Computed properties of Ca2AgO6I (R3)

The starting structure is a calculated one from the Alexandria database (agm004949957).

How was it computed?
The geometry is from PBEsol (our DFT code, 420 eV cutoff) under symmetry constraints. Single-point runs followed with G0W0@HSE06 (VASP).

Computing times, on virtual CPUs of a shared AMD EPYC server
Method | k-points | One run
PBEsol (our DFT code) | 5×5×5 | 23 s on 1 CPU
r2SCAN-L (VASP) | 5×5×5 | not given
HSE06 (VASP) | 3×3×3 | not given
DD-r2SCANH (VASP) | 3×3×3 | not given
G0W0@HSE06 (VASP) | 2×2×2 | not given
evGW0@r2SCAN (VASP) | 2×2×2 | not given
One run is the wall time to compute the 10-atom cell from scratch, at fixed geometry with those k-points, plus any analysis of its bands, orbitals and charges, which differs between methods. One run of DD-r2SCANH (VASP) leaves out the run for its permittivity.

The G0W0@HSE06 gap is rough, as its basis and k-mesh aren't fully converged. Spin-orbit coupling is left out of the properties listed below, though the crystal holds I. The formation energy's elemental references include the I2 molecule. A review of the runs doubts the band gap and volume per atom from PBEsol (SIESTA), as this method may have relaxed the cell to another structure than the given one.

Where are the atoms?
The crystal is trigonal (R3). Its primitive cell in JSON:
{"lattice_angstrom": [[-1.6523, -5.0754, -2.8619], [3.3046, -5.0754, 0.0], [-1.6523, -5.0754, 2.8619]], "species": ["O", "O", "O", "O", "O", "O", "Ca", "Ca", "Ag", "I"], "fractional": [[0.7932, 0.236, 0.497], [0.236, 0.497, 0.7932], [0.497, 0.7932, 0.236], [0.3996, 0.923, 0.6396], [0.923, 0.6396, 0.3996], [0.6396, 0.3996, 0.923], [0.778, 0.778, 0.778], [0.2581, 0.2581, 0.2581], [0.9992, 0.9992, 0.9992], [0.5739, 0.5739, 0.5739]]}

What does the calculation predict?
Property | Method and value
Band gap (eV) | PBEsol gives 1.32, G0W0@HSE06 gives 4.02
Formation energy (eV/atom) | PBEsol gives −1.570
Volume per atom (Å³) | PBEsol gives 14.40
Mean static permittivity | PBEsol gives 9.2

In PBEsol the gap is indirect; the valence edge is mainly O p and Ag d. The self-consistent evGW0@r2SCAN in the program VASP gives a band gap of 3.82 eV. Local-orbital PBEsol in the program SIESTA disagrees on the band gap, giving 0.16 eV. r2SCAN in our DFT code has no result, as its relaxation didn't settle in 14 steps.

What is known of its stability?
At 0 K, PBEsol finds no imaginary vibration at the zone centre.